Relaxed structures: In4P2AsSb

In In4P2AsSb, every Sb atom was replaced by N or Bi. Each began in the structure of In4P2AsSb, and the atoms and the lattice relaxed within its symmetry.

In4P2AsBi (R3m), relaxed in r2SCAN (VASP):
{"group": "R3m", "cell": {"a": 4.347, "c": 42.981}, "sites": [["As", "3a", 0, 0, 0.9952], ["Bi", "3a", 0, 0, 0.7525], ["In", "3a", 0, 0, 0.0563], ["In", "3a", 0, 0, 0.3082], ["In", "3a", 0, 0, 0.5644], ["In", "3a", 0, 0, 0.8204], ["P", "3a", 0, 0, 0.2486], ["P", "3a", 0, 0, 0.5044]]}
